Relaxed structures: Y4Ir7Ge6

In Y4Ir7Ge6, every Ge atom was replaced by Si or Pb. Each began in the structure of Y4Ir7Ge6, and the atoms and the lattice relaxed within its symmetry.

Y4Ir7Ge6 (Im-3m), relaxed in PBEsol (our DFT code):
{"group": "Im-3m", "cell": {"a": 8.304}, "sites": [["Ge", "12e", 0, 0, 0.3177], ["Ir", "2a", 0, 0, 0], ["Ir", "12d", 0, 0.25, 0.5], ["Y", "8c", 0.25, 0.25, 0.25]]}

Y4Ir7Ge6 (Im-3m), relaxed in vdW-DF3-opt1 (Quantum ESPRESSO):
{"group": "Im-3m", "cell": {"a": 8.327}, "sites": [["Ge", "12e", 0, 0, 0.3176], ["Ir", "2a", 0, 0, 0], ["Ir", "12d", 0, 0.25, 0.5], ["Y", "8c", 0.25, 0.25, 0.25]]}

Y4Ir7Ge6 (Im-3m), relaxed in r2SCAN+SOC (our DFT code):
{"group": "Im-3m", "cell": {"a": 8.358}, "sites": [["Ge", "12e", 0, 0, 0.3197], ["Ir", "2a", 0, 0, 0], ["Ir", "12d", 0, 0.25, 0.5], ["Y", "8c", 0.25, 0.25, 0.25]]}

Y4Ir7Ge6 (Im-3m), relaxed in HSE06 (our DFT code):
{"group": "Im-3m", "cell": {"a": 8.332}, "sites": [["Ge", "12e", 0, 0, 0.3196], ["Ir", "2a", 0, 0, 0], ["Ir", "12d", 0, 0.25, 0.5], ["Y", "8c", 0.25, 0.25, 0.25]]}

Y4Ir7Si6 (Im-3m), relaxed in PBEsol (our DFT code):
{"group": "Im-3m", "cell": {"a": 8.2}, "sites": [["Ir", "2a", 0, 0, 0], ["Ir", "12d", 0, 0.25, 0.5], ["Si", "12e", 0, 0, 0.3248], ["Y", "8c", 0.25, 0.25, 0.25]]}

Y4Ir7Si6 (Im-3m), relaxed in r2SCAN+SOC (our DFT code):
{"group": "Im-3m", "cell": {"a": 8.255}, "sites": [["Ir", "2a", 0, 0, 0], ["Ir", "12d", 0, 0.25, 0.5], ["Si", "12e", 0, 0, 0.3281], ["Y", "8c", 0.25, 0.25, 0.25]]}

Y4Ir7Si6 (Im-3m), relaxed in HSE06 (our DFT code):
{"group": "Im-3m", "cell": {"a": 8.224}, "sites": [["Ir", "2a", 0, 0, 0], ["Ir", "12d", 0, 0.25, 0.5], ["Si", "12e", 0, 0, 0.3267], ["Y", "8c", 0.25, 0.25, 0.25]]}

Y4Ir7Pb6 (Im-3m), relaxed in PBEsol (our DFT code):
{"group": "Im-3m", "cell": {"a": 8.81}, "sites": [["Ir", "2a", 0, 0, 0], ["Ir", "12d", 0, 0.25, 0.5], ["Pb", "12e", 0, 0, 0.311], ["Y", "8c", 0.25, 0.25, 0.25]]}

Y4Ir7Pb6 (Im-3m), relaxed in vdW-DF3-opt1 (Quantum ESPRESSO):
{"group": "Im-3m", "cell": {"a": 8.837}, "sites": [["Ir", "2a", 0, 0, 0], ["Ir", "12d", 0, 0.25, 0.5], ["Pb", "12e", 0, 0, 0.3109], ["Y", "8c", 0.25, 0.25, 0.25]]}

Y4Ir7Pb6 (Im-3m), relaxed in r2SCAN+SOC (our DFT code):
{"group": "Im-3m", "cell": {"a": 8.862}, "sites": [["Ir", "2a", 0, 0, 0], ["Ir", "12d", 0, 0.25, 0.5], ["Pb", "12e", 0, 0, 0.3117], ["Y", "8c", 0.25, 0.25, 0.25]]}

Y4Ir7Pb6 (Im-3m), relaxed in HSE06 (our DFT code):
{"group": "Im-3m", "cell": {"a": 8.837}, "sites": [["Ir", "2a", 0, 0, 0], ["Ir", "12d", 0, 0.25, 0.5], ["Pb", "12e", 0, 0, 0.3122], ["Y", "8c", 0.25, 0.25, 0.25]]}

Y4Ir7Pb6 (Im-3m), held on the lattice of Y4Ir7Ge6, relaxed in r2SCAN (our DFT code):
{"group": "Im-3m", "cell": {"a": 8.36}, "sites": [["Ir", "2a", 0, 0, 0], ["Ir", "12d", 0, 0.25, 0.5], ["Pb", "12e", 0, 0, 0.3067], ["Y", "8c", 0.25, 0.25, 0.25]]}

Y4Ir7Pb6 (Im-3m), held on the lattice of Y4Ir7Ge6, relaxed in PBEsol (our DFT code):
{"group": "Im-3m", "cell": {"a": 8.304}, "sites": [["Ir", "2a", 0, 0, 0], ["Ir", "12d", 0, 0.25, 0.5], ["Pb", "12e", 0, 0, 0.3059], ["Y", "8c", 0.25, 0.25, 0.25]]}

Y4Ir7Pb6 (Im-3m), held on the lattice of Y4Ir7Ge6, relaxed in r2SCAN+SOC (our DFT code):
{"group": "Im-3m", "cell": {"a": 8.358}, "sites": [["Ir", "2a", 0, 0, 0], ["Ir", "12d", 0, 0.25, 0.5], ["Pb", "12e", 0, 0, 0.3066], ["Y", "8c", 0.25, 0.25, 0.25]]}

Y4Ir7Pb6 (Im-3m), held on the lattice of Y4Ir7Ge6, relaxed in HSE06 (our DFT code):
{"group": "Im-3m", "cell": {"a": 8.332}, "sites": [["Ir", "2a", 0, 0, 0], ["Ir", "12d", 0, 0.25, 0.5], ["Pb", "12e", 0, 0, 0.3068], ["Y", "8c", 0.25, 0.25, 0.25]]}
